Relaxed structures: Rb2NaInBr4

In Rb2NaInBr4, every Br atom was replaced by Cl or I. Each began in the structure of Rb2NaInBr4, and the atoms and the lattice relaxed within its symmetry.

Rb2NaInBr4 (P2/m), relaxed in vdW-DF2 (VASP):
{"group": "P2/m", "cell": {"a": 8.215, "b": 4.768, "c": 8.329, "beta": 109.23}, "sites": [["Br", "2m", 0.2755, 0, 0.773], ["Br", "2n", 0.268, 0.5, 0.2366], ["In", "1g", 0.5, 0, 0.5], ["Na", "1e", 0.5, 0.5, 0], ["Rb", "1a", 0, 0, 0], ["Rb", "1f", 0, 0.5, 0.5]]}

Rb2NaInBr4 (P2/m), relaxed in LDA (GPAW):
{"group": "P2/m", "cell": {"a": 7.773, "b": 4.514, "c": 7.922, "beta": 109.21}, "sites": [["Br", "2m", 0.2793, 0, 0.7722], ["Br", "2n", 0.2724, 0.5, 0.2415], ["In", "1g", 0.5, 0, 0.5], ["Na", "1e", 0.5, 0.5, 0], ["Rb", "1a", 0, 0, 0], ["Rb", "1f", 0, 0.5, 0.5]]}

Rb2NaInCl4 (P2/m), relaxed in PBEsol (our DFT code):
{"group": "P2/m", "cell": {"a": 7.609, "b": 4.427, "c": 7.738, "beta": 109.22}, "sites": [["Cl", "2m", 0.2771, 0, 0.7717], ["Cl", "2n", 0.2713, 0.5, 0.2389], ["In", "1g", 0.5, 0, 0.5], ["Na", "1e", 0.5, 0.5, 0], ["Rb", "1a", 0, 0, 0], ["Rb", "1f", 0, 0.5, 0.5]]}

Rb2NaInCl4 (P2/m), relaxed in vdW-DF2 (VASP):
{"group": "P2/m", "cell": {"a": 7.792, "b": 4.54, "c": 7.928, "beta": 109.24}, "sites": [["Cl", "2m", 0.2759, 0, 0.7744], ["Cl", "2n", 0.2692, 0.5, 0.2333], ["In", "1g", 0.5, 0, 0.5], ["Na", "1e", 0.5, 0.5, 0], ["Rb", "1a", 0, 0, 0], ["Rb", "1f", 0, 0.5, 0.5]]}

Rb2NaInI4 (P2/m), relaxed in vdW-DF2 (VASP):
{"group": "P2/m", "cell": {"a": 8.817, "b": 5.086, "c": 8.888, "beta": 109.19}, "sites": [["I", "2m", 0.2746, 0, 0.7707], ["I", "2n", 0.2674, 0.5, 0.2405], ["In", "1g", 0.5, 0, 0.5], ["Na", "1e", 0.5, 0.5, 0], ["Rb", "1a", 0, 0, 0], ["Rb", "1f", 0, 0.5, 0.5]]}

Rb2NaInI4 (P2/m), relaxed in LDA (GPAW):
{"group": "P2/m", "cell": {"a": 8.345, "b": 4.789, "c": 8.388, "beta": 109.09}, "sites": [["I", "2m", 0.2794, 0, 0.7696], ["I", "2n", 0.2734, 0.5, 0.2463], ["In", "1g", 0.5, 0, 0.5], ["Na", "1e", 0.5, 0.5, 0], ["Rb", "1a", 0, 0, 0], ["Rb", "1f", 0, 0.5, 0.5]]}

Rb2NaInCl4 (P2/m), held on the lattice of Rb2NaInBr4, relaxed in r2SCAN (our DFT code):
{"group": "P2/m", "cell": {"a": 8.059, "b": 4.677, "c": 8.196, "beta": 109.18}, "sites": [["Cl", "2m", 0.2725, 0, 0.7677], ["Cl", "2n", 0.2708, 0.5, 0.2383], ["In", "1g", 0.5, 0, 0.5], ["Na", "1e", 0.5, 0.5, 0], ["Rb", "1a", 0, 0, 0], ["Rb", "1f", 0, 0.5, 0.5]]}

Rb2NaInCl4 (P2/m), held on the lattice of Rb2NaInBr4, relaxed in PBEsol (our DFT code):
{"group": "P2/m", "cell": {"a": 7.973, "b": 4.625, "c": 8.08, "beta": 109.25}, "sites": [["Cl", "2m", 0.2726, 0, 0.7661], ["Cl", "2n", 0.2702, 0.5, 0.2421], ["In", "1g", 0.5, 0, 0.5], ["Na", "1e", 0.5, 0.5, 0], ["Rb", "1a", 0, 0, 0], ["Rb", "1f", 0, 0.5, 0.5]]}

Rb2NaInCl4 (P2/m), held on the lattice of Rb2NaInBr4, relaxed in vdW-DF2 (VASP):
{"group": "P2/m", "cell": {"a": 8.215, "b": 4.769, "c": 8.329, "beta": 109.23}, "sites": [["Cl", "2m", 0.2696, 0, 0.7682], ["Cl", "2n", 0.2673, 0.5, 0.2349], ["In", "1g", 0.5, 0, 0.5], ["Na", "1e", 0.5, 0.5, 0], ["Rb", "1a", 0, 0, 0], ["Rb", "1f", 0, 0.5, 0.5]]}
